Mg2ZnAl (P63/mmc)

Mg2ZnAl was built from Mg2PdAl (P63/mmc) by replacing Pd by Zn.

How was it computed?
Structure relaxed by r2SCAN in our DFT code. Relaxed separately: PBEsol (our DFT code) and the machine-learned potential PET-OMat-S.

Computing times, on virtual CPUs of a shared Intel Xeon server
Method | k-points | One run
r2SCAN (our DFT code) | 10×10×5 | 66 s on 1 CPU
r2SCAN (VASP) | 10×10×5 | not given
PBEsol (our DFT code) | 10×10×5 | 52 s on 1 CPU
r2SCAN+SOC (our DFT code) | 10×10×5 | 1.9 min on 1 CPU
MS-PBEl (VASP) | 10×10×5 | not given
HSE06 (our DFT code) | 8×8×4 | 92 s on 4 CPUs
PET-OMat-S | n/a | under 1 s on 1 CPU
One run is the wall time to compute the 8-atom cell from scratch, at fixed geometry with those k-points, plus any analysis of its bands, orbitals and charges, which differs between methods.

A machine-learned potential finds that this structure, once disturbed, distorts and gains at least 55 meV per atom. The density of states is a broadened average over interpolated bands, and can be 20% or more from the value at the Fermi level itself.

What does the calculation predict?
Method | Formation energy (eV/atom) | Volume per atom (Å³) | Bulk modulus (GPa) | Density of states at E_F (states/eV per atom)
r2SCAN | 0.036 | 18.91 | n/a | 0.33
PBEsol | 0.036 | 18.88 | 50 | 0.37
PET-OMat-S | 0.029 | 19.33 | 49 | n/a

It has no band gap in r2SCAN. It has none in HSE06 either.

What is known of its stability?
At 0 K, PET-OMat-S finds it unstable, with imaginary vibration in a supercell of 64 atoms (down to 51i cm⁻¹). In r2SCAN it is unstable against its elements.

Where are the atoms?
The crystal is hexagonal, P63/mmc (No. 194), with a = 4.463 Å, c = 8.769 Å. Its sites are Mg 4f (2/3, 1/3, 0.081); Al 2b (0, 0, 1/4); Zn 2c (1/3, 2/3, 1/4).